Relaxed structures: Ag9Cu

A uniaxial stress strained Ag9Cu along [001]. Positive strain is tensile. Indices refer to the conventional cell of the ordered crystal (C2/m). On the cubic axes of the simpler crystal in which Cu and Ag aren't told apart, [001] is of the type <110>. The atoms and the rest of the lattice relaxed, so that the only stress is the imposed one.

Ag9Cu (C2/m), relaxed in r2SCAN (VASP):
{"group": "C2/m", "cell": {"a": 20.283, "b": 2.865, "c": 5.831, "beta": 98.3}, "sites": [["Ag", "2c", 0, 0, 0.5], ["Ag", "4i", 0.0952, 0.5, 0.2887], ["Ag", "4i", 0.0955, 0.5, 0.8065], ["Ag", "4i", 0.1973, 0, 0.5975], ["Ag", "4i", 0.1997, 0, 0.1013], ["Cu", "2a", 0, 0, 0]]}

Ag9Cu (C2/m), relaxed in PBEsol (VASP):
{"group": "C2/m", "cell": {"a": 20.008, "b": 2.832, "c": 5.757, "beta": 98.28}, "sites": [["Ag", "2c", 0, 0, 0.5], ["Ag", "4i", 0.0956, 0.5, 0.2897], ["Ag", "4i", 0.0959, 0.5, 0.8059], ["Ag", "4i", 0.1975, 0, 0.5977], ["Ag", "4i", 0.1997, 0, 0.1011], ["Cu", "2a", 0, 0, 0]]}

Ag9Cu (C2/m), -1% uniaxial strain along [001], relaxed in r2SCAN (VASP):
{"group": "C2/m", "cell": {"a": 20.432, "b": 2.864, "c": 5.773, "beta": 98.17}, "sites": [["Ag", "2c", 0, 0, 0.5], ["Ag", "4i", 0.0954, 0.5, 0.2898], ["Ag", "4i", 0.0956, 0.5, 0.8056], ["Ag", "4i", 0.1975, 0, 0.5979], ["Ag", "4i", 0.1996, 0, 0.1009], ["Cu", "2a", 0, 0, 0]]}

Ag9Cu (C2/m), -1% uniaxial strain along [001], relaxed in PBEsol (VASP):
{"group": "C2/m", "cell": {"a": 20.16, "b": 2.831, "c": 5.699, "beta": 98.14}, "sites": [["Ag", "2c", 0, 0, 0.5], ["Ag", "4i", 0.0958, 0.5, 0.2906], ["Ag", "4i", 0.096, 0.5, 0.8051], ["Ag", "4i", 0.1977, 0, 0.5981], ["Ag", "4i", 0.1996, 0, 0.1008], ["Cu", "2a", 0, 0, 0]]}

Ag9Cu (C2/m), +1% uniaxial strain along [001], relaxed in r2SCAN (VASP):
{"group": "C2/m", "cell": {"a": 20.107, "b": 2.869, "c": 5.889, "beta": 98.43}, "sites": [["Ag", "2c", 0, 0, 0.5], ["Ag", "4i", 0.0951, 0.5, 0.2876], ["Ag", "4i", 0.0955, 0.5, 0.8074], ["Ag", "4i", 0.197, 0, 0.597], ["Ag", "4i", 0.1999, 0, 0.1018], ["Cu", "2a", 0, 0, 0]]}

Ag9Cu (C2/m), +1% uniaxial strain along [001], relaxed in PBEsol (VASP):
{"group": "C2/m", "cell": {"a": 19.843, "b": 2.836, "c": 5.814, "beta": 98.43}, "sites": [["Ag", "2c", 0, 0, 0.5], ["Ag", "4i", 0.0955, 0.5, 0.2887], ["Ag", "4i", 0.0958, 0.5, 0.8067], ["Ag", "4i", 0.1973, 0, 0.5972], ["Ag", "4i", 0.1999, 0, 0.1016], ["Cu", "2a", 0, 0, 0]]}

Ag9Cu (C2/m), +2% uniaxial strain along [001], relaxed in r2SCAN (VASP):
{"group": "C2/m", "cell": {"a": 19.92, "b": 2.874, "c": 5.947, "beta": 98.57}, "sites": [["Ag", "2c", 0, 0, 0.5], ["Ag", "4i", 0.0949, 0.5, 0.2864], ["Ag", "4i", 0.0954, 0.5, 0.8083], ["Ag", "4i", 0.1968, 0, 0.5964], ["Ag", "4i", 0.2001, 0, 0.1024], ["Cu", "2a", 0, 0, 0]]}

Ag9Cu (C2/m), +2% uniaxial strain along [001], relaxed in PBEsol (VASP):
{"group": "C2/m", "cell": {"a": 19.661, "b": 2.841, "c": 5.872, "beta": 98.6}, "sites": [["Ag", "2c", 0, 0, 0.5], ["Ag", "4i", 0.0953, 0.5, 0.2875], ["Ag", "4i", 0.0958, 0.5, 0.8076], ["Ag", "4i", 0.197, 0, 0.5966], ["Ag", "4i", 0.2001, 0, 0.1022], ["Cu", "2a", 0, 0, 0]]}

Ag9Cu (C2/m), +2% uniaxial strain along [001], other dimensions held, relaxed in r2SCAN (VASP):
{"group": "C2/m", "cell": {"a": 20.292, "b": 2.865, "c": 5.947, "beta": 98.46}, "sites": [["Ag", "2c", 0, 0, 0.5], ["Ag", "4i", 0.095, 0.5, 0.287], ["Ag", "4i", 0.0954, 0.5, 0.808], ["Ag", "4i", 0.197, 0, 0.5968], ["Ag", "4i", 0.2, 0, 0.102], ["Cu", "2a", 0, 0, 0]]}

Ag9Cu (C2/m), +2% uniaxial strain along [001], other dimensions held, relaxed in PBEsol (VASP):
{"group": "C2/m", "cell": {"a": 20.016, "b": 2.832, "c": 5.872, "beta": 98.44}, "sites": [["Ag", "2c", 0, 0, 0.5], ["Ag", "4i", 0.0954, 0.5, 0.2881], ["Ag", "4i", 0.0958, 0.5, 0.8072], ["Ag", "4i", 0.1972, 0, 0.5971], ["Ag", "4i", 0.1999, 0, 0.1018], ["Cu", "2a", 0, 0, 0]]}
